Relaxed structures: GeSi5

One point defect at a time was put into GeSi5: Si vacancy (next to 2 Ge and 2 Si); Si vacancy (next to 4 Si); Ge vacancy. The perfect cell has 30 atoms. Its lattice was held, and the atoms relaxed.

A neutral Si vacancy (next to 2 Ge and 2 Si) in GeSi5 (Imm2), 30-atom cell, relaxed in PBEsol (GPAW):
29
Lattice="5.8143 -5.8091 2.7377 -5.8143 -5.8091 -2.7377 7.7524 0 -5.4754" pbc="T T T"
Si 3.926 -5.809 -6.887
Si 5.783 -9.645 -5.452
Ge 1.931 -5.809 -5.485
Ge 5.943 -5.809 -5.49
Si 5.783 -1.973 -5.452
Si 1.986 -7.775 -4.079
Si 9.7 -7.745 -4.116
Si 9.7 -3.873 -4.116
Si 1.986 -3.843 -4.079
Si 5.795 -7.745 -4.047
Si 5.795 -3.873 -4.047
Si 0.021 -7.755 -2.75
Si 0.021 -3.863 -2.75
Si 7.76 -7.721 -2.74
Si 3.882 -7.579 -2.67
Si 3.882 -4.039 -2.67
Si 7.76 -3.897 -2.74
Si -0.049 -9.66 -1.354
Si 3.873 -9.58 -1.36
Si 0.211 -5.809 -1.421
Si 7.554 -5.809 -1.371
Si 11.565 -5.809 -1.41
Si -0.049 -1.958 -1.354
Si 3.873 -2.039 -1.36
Ge 2.36 -5.809 -0.092
Si 1.933 -9.681 -0.013
Ge 5.407 -5.809 -0.048
Ge 9.586 -5.809 0.016
Si 1.933 -1.937 -0.013

A neutral Si vacancy (next to 4 Si) in GeSi5 (Imm2), 30-atom cell, relaxed in PBEsol (GPAW):
29
Lattice="5.8143 -5.8091 2.7377 -5.8143 -5.8091 -2.7377 7.7524 0 -5.4754" pbc="T T T"
Si 3.897 -5.835 -6.855
Si 0.046 -5.812 -6.784
Ge 5.865 -5.77 -5.456
Si 5.805 -1.863 -5.51
Ge -1.935 -5.815 -5.436
Si 5.707 -9.563 -5.256
Ge 2.03 -5.966 -5.312
Si 9.659 -7.745 -4.155
Si 1.918 -3.867 -4.104
Si 9.743 -3.926 -4.104
Si 5.823 -3.757 -4.111
Si 2.165 -8.018 -3.807
Si 5.59 -7.541 -3.81
Si -0.142 -3.764 -2.901
Si 7.715 -7.756 -2.759
Si 3.888 -3.899 -2.765
Si 0.036 -7.775 -2.722
Si 7.783 -3.918 -2.74
Si 4.106 -6.034 -1.727
Si 3.649 -9.462 -1.61
Si -0.002 -5.745 -1.51
Si 7.772 -5.847 -1.391
Si 0 -1.946 -1.383
Si 3.894 -2.011 -1.327
Si -0.128 -9.594 -1.233
Ge 2.073 -5.857 -0.218
Si 1.894 -9.697 -0.013
Ge 5.797 -5.756 0.005
Si 1.948 -1.981 0.018

A neutral Ge vacancy in GeSi5 (Imm2), 30-atom cell, relaxed in PBEsol (GPAW):
29
Lattice="5.8143 -5.8091 2.7377 -5.8143 -5.8091 -2.7377 7.7524 0 -5.4754" pbc="T T T"
Si 3.883 -5.809 -6.866
Si 5.827 -9.722 -5.518
Ge 1.87 -5.809 -5.472
Ge 5.896 -5.809 -5.47
Si 5.827 -1.896 -5.518
Si 1.952 -7.77 -4.064
Si 5.849 -7.822 -4.12
Si 9.678 -7.727 -4.086
Si 9.678 -3.891 -4.086
Si 1.952 -3.848 -4.064
Si 5.849 -3.796 -4.12
Si 0.004 -7.817 -2.725
Si 3.943 -7.735 -2.727
Si 7.728 -7.714 -2.704
Si 3.943 -3.884 -2.727
Si 7.728 -3.904 -2.704
Si 0.004 -3.801 -2.725
Si -0.005 -9.84 -1.417
Si 0.136 -5.809 -1.414
Si 4.44 -5.809 -1.379
Si 11.461 -5.809 -1.382
Si -0.005 -1.778 -1.417
Si 3.848 -9.647 -1.333
Si 7.195 -5.809 -1.343
Si 3.848 -1.971 -1.333
Ge 2.217 -5.809 -0.066
Si 1.888 -9.671 0.006
Ge 9.391 -5.809 0.004
Si 1.888 -1.947 0.006
